Monoclinic NbTiGe2 from first principles

This crystal was built from HfTiGe2 (Pm; itself made from TiSi by substitution) by replacing Hf by Nb.

How was it computed?
We optimised the atoms and lattice with plane-wave r2SCAN, keeping the symmetry. For comparison we relaxed it with the hybrid HSE06.

Computing times, on virtual CPUs of a shared Intel Xeon server
Method | k-points | One run
r2SCAN | 12×9×6 | 72 s on 1 CPU
r2SCAN+SOC | 12×9×6 | 1.9 min on 2 CPUs
HSE06 | 10×7×5 | 73 s on 2 CPUs
One run is the wall time to compute the 4-atom cell from scratch, at fixed geometry with those k-points, plus any analysis of its bands, orbitals and charges, which differs between methods.

The plasma energy is the unscreened one, from the bands' slopes on the Fermi surface, which was sampled on a fine grid of its own, and not on the k-mesh. It is not the plasmon's energy, which is shifted by transitions between bands. Among metals that have been measured, Drude fits to optical data mostly come within 10% of such values for simple and noble metals. They are up to about 40% lower for transition metals and their compounds, and lower still for strongly correlated ones. The mean over directions is a root mean square. The resistivity is only the part that phonons cause in a perfect, ordered crystal, by the Boltzmann equation with harmonic phonons and no thermal expansion. In tests, half of 74 compounds measured 1.1 to 2 times r2SCAN's value, or 1.2 to 2.1 times PBEsol's, in part from their defects. A quarter measured more, carbides often several times as much, and a few about a third less than was computed. The mean over directions is the inverse of the mean conductivity, and is near a polycrystal's value. HSE06 tends to make a metal's bands too wide and its moments too large, so a GGA is often nearer to measurement.

Where are the atoms?
The crystal is monoclinic (P2/m). Its primitive cell in POSCAR format:
NbTiGe2
1.0
3.0083 0 -0.1283
0 3.7682 0
-1.2617 0 5.844
Ti Ge Nb
1 2 1
Direct
0.9492 0 0.0254
0.432 0.5 0.2726
0.4665 0.5 0.7782
0.9492 0 0.5254

What is known of its stability?
At 0 K, r2SCAN finds no imaginary vibration in a supercell of 128 atoms, though the machine-learned potential PET-OMat-S finds a vibration that is very soft or unstable.

What does the calculation predict?
Method | Formation energy (eV/atom) | Volume per atom (Å³) | Resistivity from phonons at 300 K (mean over directions), in μΩ cm | Drude plasma energy (mean over directions), in eV
r2SCAN | −0.374 | 16.41 | 34.0 | 4.88
HSE06 | −0.417 | 16.27 | n/a | n/a

It has no band gap in r2SCAN, and the states at the Fermi level are mainly Ti d and Nb d. It has none in HSE06 either.